Relaxed structures: Pb2SeTe

One point defect at a time was put into Pb2SeTe: Pb vacancy; O interstitial. The perfect cell has 28 atoms. Its lattice was held, and the atoms relaxed.

A neutral Pb vacancy in Pb2SeTe (R-3m), 28-atom cell, relaxed in PBEsol (VASP):
{"group": "R3", "cell": {"a": 11.731, "c": 21.707}, "sites": [["Pb", "3a", 0, 0, 0.7441], ["Pb", "9b", 0.036, 0.8021, 0.4123], ["Pb", "9b", 0.055, 0.8103, 0.9211], ["Pb", "9b", 0.1395, 0.4291, 0.7441], ["Pb", "9b", 0.1418, 0.421, 0.2557], ["Se", "3a", 0, 0, 0.9984], ["Se", "9b", 0.0467, 0.8092, 0.6657], ["Se", "9b", 0.1361, 0.4192, 0.0015], ["Te", "3a", 0, 0, 0.5014], ["Te", "9b", 0.0496, 0.8126, 0.167], ["Te", "9b", 0.1441, 0.4285, 0.4993]]}

A neutral O interstitial in Pb2SeTe (R-3m), 28-atom cell, relaxed in PBEsol (VASP):
29
Lattice="2.2169 -6.3996 7.2356 -4.4338 -5.1197 -7.2356 6.6507 -1.2799 -7.2356" pbc="T T T"
O 3.3 -7.167 -11.237
Pb 2.231 -6.409 -9.14
Se 2.364 -9.055 -7.32
Se 0.068 -5.179 -7.306
Se 4.456 -5.087 -7.185
Pb 0.202 -7.709 -5.808
Pb 2.213 -11.511 -5.584
Pb 4.425 -7.631 -5.555
Pb 2.149 -3.861 -5.569
Pb -2.313 -3.932 -5.456
Pb 6.618 -3.707 -5.436
Te 0.087 -10.284 -3.624
Te 4.427 -10.194 -3.618
Te 2.193 -6.446 -3.557
Te 6.699 -6.41 -3.593
Te 0.012 -2.608 -3.569
Te 4.352 -2.611 -3.599
Te -1.547 -6.601 -3.495
Pb -2.152 -9.06 -1.661
Pb 6.603 -8.93 -1.694
Pb 4.39 -5.139 -1.706
Pb 2.189 -1.245 -1.717
Pb 2.182 -8.95 -1.648
Pb 0.077 -4.913 -1.464
Se 4.455 -7.724 0.04
Se 0.014 -0.064 -0.002
Se 0.019 -7.809 0.117
Se 2.361 -3.845 0.107
Pb 2.216 -6.388 1.742
